Relaxed structures: In2Ga2AlAs5

Biaxial strain was applied to In2Ga2AlAs5 in the (001) plane. Positive strain is tensile. Indices refer to the conventional cell of the ordered crystal (Imm2). On the tetragonal axes of the simpler crystal in which Al and Ga aren't told apart, (001) is of the type {001}. The atoms and the rest of the lattice relaxed, so that the only stress is the imposed one.

In2Ga2AlAs5 (Imm2), +1.2% biaxial strain in the (001) plane, relaxed in PBEsol (VASP):
{"group": "Imm2", "cell": {"a": 4.172, "b": 4.176, "c": 28.853}, "sites": [["Al", "2b", 0, 0.5, 0.4027], ["As", "2a", 0, 0, 0.1533], ["As", "2a", 0, 0, 0.3564], ["As", "2a", 0, 0, 0.5439], ["As", "2a", 0, 0, 0.7468], ["As", "2a", 0, 0, 0.9498], ["Ga", "2b", 0, 0.5, 0.2], ["Ga", "2b", 0, 0.5, 0.9971], ["In", "2b", 0, 0.5, 0.5985], ["In", "2b", 0, 0.5, 0.8015]]}

In2Ga2AlAs5 (Imm2), +2.4% biaxial strain in the (001) plane, relaxed in PBEsol (VASP):
{"group": "Imm2", "cell": {"a": 4.221, "b": 4.226, "c": 28.482}, "sites": [["Al", "2a", 0, 0, 0.4028], ["As", "2b", 0, 0.5, 0.1533], ["As", "2b", 0, 0.5, 0.3565], ["As", "2b", 0, 0.5, 0.5438], ["As", "2b", 0, 0.5, 0.7469], ["As", "2b", 0, 0.5, 0.9497], ["Ga", "2a", 0, 0, 0.2], ["Ga", "2a", 0, 0, 0.997], ["In", "2a", 0, 0, 0.5985], ["In", "2a", 0, 0, 0.8015]]}

In2Ga2AlAs5 (Imm2), +3.6% biaxial strain in the (001) plane, relaxed in PBEsol (VASP):
{"group": "Imm2", "cell": {"a": 4.271, "b": 4.275, "c": 28.105}, "sites": [["Al", "2b", 0, 0.5, 0.4028], ["As", "2a", 0, 0, 0.1533], ["As", "2a", 0, 0, 0.3567], ["As", "2a", 0, 0, 0.5438], ["As", "2a", 0, 0, 0.7469], ["As", "2a", 0, 0, 0.9496], ["Ga", "2b", 0, 0.5, 0.2001], ["Ga", "2b", 0, 0.5, 0.9969], ["In", "2b", 0, 0.5, 0.5985], ["In", "2b", 0, 0.5, 0.8016]]}

In2Ga2AlAs5 (Imm2), +3.6% biaxial strain in the (001) plane, other dimensions held, relaxed in PBEsol (VASP):
{"group": "Imm2", "cell": {"a": 4.271, "b": 4.275, "c": 29.213}, "sites": [["Al", "2a", 0, 0, 0.4027], ["As", "2b", 0, 0.5, 0.1532], ["As", "2b", 0, 0.5, 0.3563], ["As", "2b", 0, 0.5, 0.544], ["As", "2b", 0, 0.5, 0.747], ["As", "2b", 0, 0.5, 0.9497], ["Ga", "2a", 0, 0, 0.2001], ["Ga", "2a", 0, 0, 0.9971], ["In", "2a", 0, 0, 0.5985], ["In", "2a", 0, 0, 0.8015]]}
